Relaxed structures: KCdP

In KCdP, every K atom was replaced by Na, Rb or Cs. Each began in the structure of KCdP, and the atoms and the lattice relaxed within its symmetry.

KCdP (P63/mmc), relaxed in r2SCAN (our DFT code):
{"group": "P6_3/mmc", "cell": {"a": 4.396, "c": 9.946}, "sites": [["Cd", "2c", "1/3", "2/3", 0.25], ["K", "2a", 0, 0, 0], ["P", "2d", "1/3", "2/3", 0.75]]}

KCdP (P63/mmc), relaxed in PBEsol (our DFT code):
{"group": "P6_3/mmc", "cell": {"a": 4.357, "c": 9.903}, "sites": [["Cd", "2c", "1/3", "2/3", 0.25], ["K", "2a", 0, 0, 0], ["P", "2d", "1/3", "2/3", 0.75]]}

KCdP (P63/mmc), relaxed in LDA (GPAW):
{"group": "P6_3/mmc", "cell": {"a": 4.302, "c": 9.596}, "sites": [["Cd", "2c", "1/3", "2/3", 0.25], ["K", "2a", 0, 0, 0], ["P", "2d", "1/3", "2/3", 0.75]]}

KCdP (P63/mmc), relaxed in vdW-DF3-opt1 (Quantum ESPRESSO):
{"group": "P6_3/mmc", "cell": {"a": 4.384, "c": 9.665}, "sites": [["Cd", "2c", "1/3", "2/3", 0.25], ["K", "2a", 0, 0, 0], ["P", "2d", "1/3", "2/3", 0.75]]}

KCdP (P63/mmc), relaxed in r2SCAN+rVV10+SOC (our DFT code):
{"group": "P6_3/mmc", "cell": {"a": 4.382, "c": 9.759}, "sites": [["Cd", "2c", "1/3", "2/3", 0.25], ["K", "2a", 0, 0, 0], ["P", "2d", "1/3", "2/3", 0.75]]}

KCdP (P63/mmc), relaxed in vdW-DF (SIESTA):
{"group": "P6_3/mmc", "cell": {"a": 4.527, "c": 10.083}, "sites": [["Cd", "2c", "1/3", "2/3", 0.25], ["K", "2a", 0, 0, 0], ["P", "2d", "1/3", "2/3", 0.75]]}

NaCdP (P63/mmc), unstable to distortion according to a learned potential, relaxed in r2SCAN (our DFT code):
{"group": "P6_3/mmc", "cell": {"a": 4.36, "c": 8.228}, "sites": [["Cd", "2c", "1/3", "2/3", 0.25], ["Na", "2a", 0, 0, 0], ["P", "2d", "1/3", "2/3", 0.75]]}

NaCdP (P63/mmc), unstable to distortion according to a learned potential, relaxed in PBEsol (our DFT code):
{"group": "P6_3/mmc", "cell": {"a": 4.329, "c": 8.217}, "sites": [["Cd", "2c", "1/3", "2/3", 0.25], ["Na", "2a", 0, 0, 0], ["P", "2d", "1/3", "2/3", 0.75]]}

NaCdP (P63/mmc), unstable to distortion according to a learned potential, relaxed in LDA (GPAW):
{"group": "P6_3/mmc", "cell": {"a": 4.282, "c": 7.952}, "sites": [["Cd", "2c", "1/3", "2/3", 0.25], ["Na", "2a", 0, 0, 0], ["P", "2d", "1/3", "2/3", 0.75]]}

NaCdP (P63/mmc), unstable to distortion according to a learned potential, relaxed in vdW-DF3-opt1 (Quantum ESPRESSO):
{"group": "P6_3/mmc", "cell": {"a": 4.36, "c": 8.07}, "sites": [["Cd", "2c", "1/3", "2/3", 0.25], ["Na", "2a", 0, 0, 0], ["P", "2d", "1/3", "2/3", 0.75]]}

NaCdP (P63/mmc), unstable to distortion according to a learned potential, relaxed in r2SCAN+rVV10+SOC (our DFT code):
{"group": "P6_3/mmc", "cell": {"a": 4.354, "c": 8.004}, "sites": [["Cd", "2c", "1/3", "2/3", 0.25], ["Na", "2a", 0, 0, 0], ["P", "2d", "1/3", "2/3", 0.75]]}

NaCdP (P63/mmc), unstable to distortion according to a learned potential, relaxed in vdW-DF (SIESTA):
{"group": "P6_3/mmc", "cell": {"a": 4.475, "c": 8.467}, "sites": [["Cd", "2c", "1/3", "2/3", 0.25], ["Na", "2a", 0, 0, 0], ["P", "2d", "1/3", "2/3", 0.75]]}

RbCdP (P63/mmc), relaxed in r2SCAN (our DFT code):
{"group": "P6_3/mmc", "cell": {"a": 4.417, "c": 10.688}, "sites": [["Cd", "2c", "1/3", "2/3", 0.25], ["P", "2d", "1/3", "2/3", 0.75], ["Rb", "2a", 0, 0, 0]]}

RbCdP (P63/mmc), relaxed in PBEsol (our DFT code):
{"group": "P6_3/mmc", "cell": {"a": 4.375, "c": 10.585}, "sites": [["Cd", "2c", "1/3", "2/3", 0.25], ["P", "2d", "1/3", "2/3", 0.75], ["Rb", "2a", 0, 0, 0]]}

RbCdP (P63/mmc), relaxed in LDA (GPAW):
{"group": "P6_3/mmc", "cell": {"a": 4.32, "c": 10.331}, "sites": [["Cd", "2c", "1/3", "2/3", 0.25], ["P", "2d", "1/3", "2/3", 0.75], ["Rb", "2a", 0, 0, 0]]}

RbCdP (P63/mmc), relaxed in vdW-DF3-opt1 (Quantum ESPRESSO):
{"group": "P6_3/mmc", "cell": {"a": 4.404, "c": 10.442}, "sites": [["Cd", "2c", "1/3", "2/3", 0.25], ["P", "2d", "1/3", "2/3", 0.75], ["Rb", "2a", 0, 0, 0]]}

RbCdP (P63/mmc), relaxed in r2SCAN+rVV10+SOC (our DFT code):
{"group": "P6_3/mmc", "cell": {"a": 4.399, "c": 10.513}, "sites": [["Cd", "2c", "1/3", "2/3", 0.25], ["P", "2d", "1/3", "2/3", 0.75], ["Rb", "2a", 0, 0, 0]]}

RbCdP (P63/mmc), relaxed in vdW-DF (SIESTA):
{"group": "P6_3/mmc", "cell": {"a": 4.553, "c": 10.863}, "sites": [["Cd", "2c", "1/3", "2/3", 0.25], ["P", "2d", "1/3", "2/3", 0.75], ["Rb", "2a", 0, 0, 0]]}

CsCdP (P63/mmc), relaxed in r2SCAN (our DFT code):
{"group": "P6_3/mmc", "cell": {"a": 4.432, "c": 11.562}, "sites": [["Cd", "2c", "1/3", "2/3", 0.25], ["Cs", "2a", 0, 0, 0], ["P", "2d", "1/3", "2/3", 0.75]]}

CsCdP (P63/mmc), relaxed in PBEsol (our DFT code):
{"group": "P6_3/mmc", "cell": {"a": 4.387, "c": 11.347}, "sites": [["Cd", "2c", "1/3", "2/3", 0.25], ["Cs", "2a", 0, 0, 0], ["P", "2d", "1/3", "2/3", 0.75]]}

CsCdP (P63/mmc), relaxed in LDA (GPAW):
{"group": "P6_3/mmc", "cell": {"a": 4.331, "c": 11.154}, "sites": [["Cd", "2c", "1/3", "2/3", 0.25], ["Cs", "2a", 0, 0, 0], ["P", "2d", "1/3", "2/3", 0.75]]}

CsCdP (P63/mmc), relaxed in vdW-DF3-opt1 (Quantum ESPRESSO):
{"group": "P6_3/mmc", "cell": {"a": 4.415, "c": 11.269}, "sites": [["Cd", "2c", "1/3", "2/3", 0.25], ["Cs", "2a", 0, 0, 0], ["P", "2d", "1/3", "2/3", 0.75]]}

CsCdP (P63/mmc), relaxed in r2SCAN+rVV10+SOC (our DFT code):
{"group": "P6_3/mmc", "cell": {"a": 4.408, "c": 11.394}, "sites": [["Cd", "2c", "1/3", "2/3", 0.25], ["Cs", "2a", 0, 0, 0], ["P", "2d", "1/3", "2/3", 0.75]]}

CsCdP (P63/mmc), relaxed in vdW-DF (SIESTA):
{"group": "P6_3/mmc", "cell": {"a": 4.578, "c": 11.641}, "sites": [["Cd", "2c", "1/3", "2/3", 0.25], ["Cs", "2a", 0, 0, 0], ["P", "2d", "1/3", "2/3", 0.75]]}

RbCdP (P63/mmc), held on the lattice of KCdP, relaxed in r2SCAN (our DFT code):
{"group": "P6_3/mmc", "cell": {"a": 4.396, "c": 9.946}, "sites": [["Cd", "2c", "1/3", "2/3", 0.25], ["P", "2d", "1/3", "2/3", 0.75], ["Rb", "2a", 0, 0, 0]]}

RbCdP (P63/mmc), held on the lattice of KCdP, relaxed in PBEsol (our DFT code):
{"group": "P6_3/mmc", "cell": {"a": 4.357, "c": 9.903}, "sites": [["Cd", "2c", "1/3", "2/3", 0.25], ["P", "2d", "1/3", "2/3", 0.75], ["Rb", "2a", 0, 0, 0]]}

RbCdP (P63/mmc), held on the lattice of KCdP, relaxed in LDA (GPAW):
{"group": "P6_3/mmc", "cell": {"a": 4.302, "c": 9.595}, "sites": [["Cd", "2c", "1/3", "2/3", 0.25], ["P", "2d", "1/3", "2/3", 0.75], ["Rb", "2a", 0, 0, 0]]}

RbCdP (P63/mmc), held on the lattice of KCdP, relaxed in vdW-DF3-opt1 (Quantum ESPRESSO):
{"group": "P6_3/mmc", "cell": {"a": 4.384, "c": 9.665}, "sites": [["Cd", "2c", "1/3", "2/3", 0.25], ["P", "2d", "1/3", "2/3", 0.75], ["Rb", "2a", 0, 0, 0]]}

RbCdP (P63/mmc), held on the lattice of KCdP, relaxed in r2SCAN+rVV10+SOC (our DFT code):
{"group": "P6_3/mmc", "cell": {"a": 4.382, "c": 9.76}, "sites": [["Cd", "2c", "1/3", "2/3", 0.25], ["P", "2d", "1/3", "2/3", 0.75], ["Rb", "2a", 0, 0, 0]]}

RbCdP (P63/mmc), held on the lattice of KCdP, relaxed in vdW-DF (SIESTA):
{"group": "P6_3/mmc", "cell": {"a": 4.527, "c": 10.083}, "sites": [["Cd", "2c", "1/3", "2/3", 0.25], ["P", "2d", "1/3", "2/3", 0.75], ["Rb", "2a", 0, 0, 0]]}
